Relaxed structures: Cd2ZnSSe2

In Cd2ZnSSe2, every Cd atom was replaced by Mg, Hg or Pb. Each began in the structure of Cd2ZnSSe2, and the atoms and the lattice relaxed within its symmetry.

Cd2ZnSSe2 (Imm2), relaxed in r2SCAN (our DFT code):
{"group": "Imm2", "cell": {"a": 4.119, "b": 12.553, "c": 5.902}, "sites": [["Cd", "4d", 0, 0.3415, 0.9898], ["S", "2b", 0, 0.5, 0.7205], ["Se", "4d", 0, 0.1577, 0.7684], ["Zn", "2a", 0, 0, 0.0132]]}

Cd2ZnSSe2 (Imm2), relaxed in PBEsol (our DFT code):
{"group": "Imm2", "cell": {"a": 4.089, "b": 12.445, "c": 5.857}, "sites": [["Cd", "4d", 0, 0.3416, 0.9897], ["S", "2b", 0, 0.5, 0.7208], ["Se", "4d", 0, 0.158, 0.7679], ["Zn", "2a", 0, 0, 0.014]]}

Cd2ZnSSe2 (Imm2), relaxed in r2SCAN+SOC (our DFT code):
{"group": "Imm2", "cell": {"a": 4.119, "b": 12.55, "c": 5.901}, "sites": [["Cd", "4d", 0, 0.3415, 0.9897], ["S", "2b", 0, 0.5, 0.7206], ["Se", "4d", 0, 0.1577, 0.7683], ["Zn", "2a", 0, 0, 0.0132]]}

Cd2ZnSSe2 (Imm2), relaxed in HISS+SOC (our DFT code):
{"group": "Imm2", "cell": {"a": 4.112, "b": 12.506, "c": 5.881}, "sites": [["Cd", "4d", 0, 0.3412, 0.0098], ["S", "2b", 0, 0.5, 0.2774], ["Se", "4d", 0, 0.1582, 0.2331], ["Zn", "2a", 0, 0, 0.9868]]}

Cd2ZnSSe2 (Imm2), relaxed in AM05 (SIESTA):
{"group": "Imm2", "cell": {"a": 4.129, "b": 12.559, "c": 5.889}, "sites": [["Cd", "4d", 0, 0.3422, 0.9898], ["S", "2b", 0, 0.5, 0.7218], ["Se", "4d", 0, 0.1588, 0.7672], ["Zn", "2a", 0, 0, 0.0143]]}

Mg2ZnSSe2 (Imm2), relaxed in r2SCAN (our DFT code):
{"group": "Imm2", "cell": {"a": 4.052, "b": 12.285, "c": 5.75}, "sites": [["Mg", "4d", 0, 0.3406, 0.009], ["S", "2b", 0, 0.5, 0.266], ["Se", "4d", 0, 0.1613, 0.2394], ["Zn", "2a", 0, 0, 0.9872]]}

Mg2ZnSSe2 (Imm2), relaxed in PBEsol (our DFT code):
{"group": "Imm2", "cell": {"a": 4.03, "b": 12.259, "c": 5.736}, "sites": [["Mg", "4d", 0, 0.341, 0.9903], ["S", "2b", 0, 0.5, 0.7317], ["Se", "4d", 0, 0.1608, 0.7622], ["Zn", "2a", 0, 0, 0.0133]]}

Mg2ZnSSe2 (Imm2), relaxed in r2SCAN+SOC (our DFT code):
{"group": "Imm2", "cell": {"a": 4.052, "b": 12.285, "c": 5.75}, "sites": [["Mg", "4d", 0, 0.3406, 0.009], ["S", "2b", 0, 0.5, 0.266], ["Se", "4d", 0, 0.1613, 0.2394], ["Zn", "2a", 0, 0, 0.9872]]}

Mg2ZnSSe2 (Imm2), relaxed in HISS+SOC (our DFT code):
{"group": "Imm2", "cell": {"a": 4.043, "b": 12.267, "c": 5.746}, "sites": [["Mg", "4d", 0, 0.3407, 0.0091], ["S", "2b", 0, 0.5, 0.2654], ["Se", "4d", 0, 0.1614, 0.2395], ["Zn", "2a", 0, 0, 0.9873]]}

Hg2ZnSSe2 (Imm2), relaxed in PBEsol (our DFT code):
{"group": "Imm2", "cell": {"a": 4.106, "b": 12.493, "c": 5.905}, "sites": [["Hg", "4d", 0, 0.3422, 0.9888], ["S", "2b", 0, 0.5, 0.7174], ["Se", "4d", 0, 0.1572, 0.77], ["Zn", "2a", 0, 0, 0.0151]]}

Hg2ZnSSe2 (Imm2), relaxed in r2SCAN+SOC (our DFT code):
{"group": "Imm2", "cell": {"a": 4.127, "b": 12.564, "c": 5.93}, "sites": [["Hg", "4d", 0, 0.342, 0.9887], ["S", "2b", 0, 0.5, 0.7179], ["Se", "4d", 0, 0.1572, 0.7699], ["Zn", "2a", 0, 0, 0.0147]]}

Hg2ZnSSe2 (Imm2), relaxed in HISS+SOC (our DFT code):
{"group": "Imm2", "cell": {"a": 4.119, "b": 12.49, "c": 5.886}, "sites": [["Hg", "4d", 0, 0.3414, 0.9897], ["S", "2b", 0, 0.5, 0.7215], ["Se", "4d", 0, 0.1581, 0.7671], ["Zn", "2a", 0, 0, 0.0148]]}

Pb2ZnSSe2 (Imm2), relaxed in r2SCAN (our DFT code):
{"group": "Imm2", "cell": {"a": 4.158, "b": 16.916, "c": 4.729}, "sites": [["Pb", "4d", 0, 0.3443, 0.9146], ["S", "2b", 0, 0.5, 0.7616], ["Se", "4d", 0, 0.1376, 0.8271], ["Zn", "2a", 0, 0, 0.0049]]}

Pb2ZnSSe2 (Imm2), relaxed in PBEsol (our DFT code):
{"group": "Imm2", "cell": {"a": 4.148, "b": 16.698, "c": 4.509}, "sites": [["Pb", "4d", 0, 0.34, 0.8951], ["S", "2b", 0, 0.5, 0.7699], ["Se", "4d", 0, 0.142, 0.8392], ["Zn", "2a", 0, 0, 0.0113]]}

Pb2ZnSSe2 (Imm2), relaxed in r2SCAN+SOC (our DFT code):
{"group": "Imm2", "cell": {"a": 4.115, "b": 16.947, "c": 4.84}, "sites": [["Pb", "4d", 0, 0.3459, 0.9235], ["S", "2b", 0, 0.5, 0.758], ["Se", "4d", 0, 0.1359, 0.8214], ["Zn", "2a", 0, 0, 0.0021]]}

Pb2ZnSSe2 (Imm2), relaxed in HISS+SOC (our DFT code):
{"group": "Imm2", "cell": {"a": 4.081, "b": 16.968, "c": 4.883}, "sites": [["Pb", "4d", 0, 0.348, 0.9283], ["S", "2b", 0, 0.5, 0.7599], ["Se", "4d", 0, 0.1344, 0.8159], ["Zn", "2a", 0, 0, 0.0016]]}

Pb2ZnSSe2 (Imm2), relaxed in AM05 (SIESTA):
{"group": "Imm2", "cell": {"a": 4.192, "b": 16.91, "c": 4.553}, "sites": [["Pb", "4d", 0, 0.3403, 0.8971], ["S", "2b", 0, 0.5, 0.7664], ["Se", "4d", 0, 0.1431, 0.8415], ["Zn", "2a", 0, 0, 0.0064]]}

Hg2ZnSSe2 (Imm2), held on the lattice of Cd2ZnSSe2, relaxed in r2SCAN (our DFT code):
{"group": "Imm2", "cell": {"a": 4.119, "b": 12.553, "c": 5.902}, "sites": [["Hg", "4d", 0, 0.3422, 0.9884], ["S", "2b", 0, 0.5, 0.7163], ["Se", "4d", 0, 0.1569, 0.7711], ["Zn", "2a", 0, 0, 0.0148]]}

Hg2ZnSSe2 (Imm2), held on the lattice of Cd2ZnSSe2, relaxed in PBEsol (our DFT code):
{"group": "Imm2", "cell": {"a": 4.089, "b": 12.445, "c": 5.857}, "sites": [["Hg", "4d", 0, 0.3423, 0.9884], ["S", "2b", 0, 0.5, 0.7169], ["Se", "4d", 0, 0.1572, 0.7704], ["Zn", "2a", 0, 0, 0.0155]]}

Hg2ZnSSe2 (Imm2), held on the lattice of Cd2ZnSSe2, relaxed in r2SCAN+SOC (our DFT code):
{"group": "Imm2", "cell": {"a": 4.118, "b": 12.55, "c": 5.901}, "sites": [["Hg", "4d", 0, 0.3421, 0.0116], ["S", "2b", 0, 0.5, 0.2822], ["Se", "4d", 0, 0.1572, 0.2298], ["Zn", "2a", 0, 0, 0.9851]]}

Hg2ZnSSe2 (Imm2), held on the lattice of Cd2ZnSSe2, relaxed in HISS+SOC (our DFT code):
{"group": "Imm2", "cell": {"a": 4.112, "b": 12.506, "c": 5.881}, "sites": [["Hg", "4d", 0, 0.3413, 0.9892], ["S", "2b", 0, 0.5, 0.7218], ["Se", "4d", 0, 0.158, 0.7675], ["Zn", "2a", 0, 0, 0.0147]]}
